Relaxed structures: In3GaO6

One point defect at a time was put into In3GaO6: Ga vacancy; In vacancy (site 2 of 3). The perfect cell has 40 atoms. Its lattice was held, and the atoms relaxed.

A neutral Ga vacancy in In3GaO6 (R3), 40-atom cell, spin-polarized, relaxed in PBE (VASP):
{"group": "R3", "cell": {"a": 10.909, "c": 14.449}, "sites": [["Ga", "9b", 0.1661, 0.3336, 0.1861], ["In", "3a", 0, 0, 0.1443], ["In", "3a", 0, 0, 0.3607], ["In", "3a", 0, 0, 0.6492], ["In", "9b", 0.1668, 0.3386, 0.6926], ["In", "9b", 0.1675, 0.8295, 0.4758], ["In", "9b", 0.1677, 0.8291, 0.9728], ["O", "9b", 0.0006, 0.3584, 0.7565], ["O", "9b", 0.0031, 0.8474, 0.7435], ["O", "9b", 0.0038, 0.183, 0.5822], ["O", "9b", 0.004, 0.6825, 0.5789], ["O", "9b", 0.017, 0.1611, 0.25], ["O", "9b", 0.0243, 0.8334, 0.086], ["O", "9b", 0.1589, 0.4704, 0.5853], ["O", "9b", 0.169, 0.6905, 0.088]]}
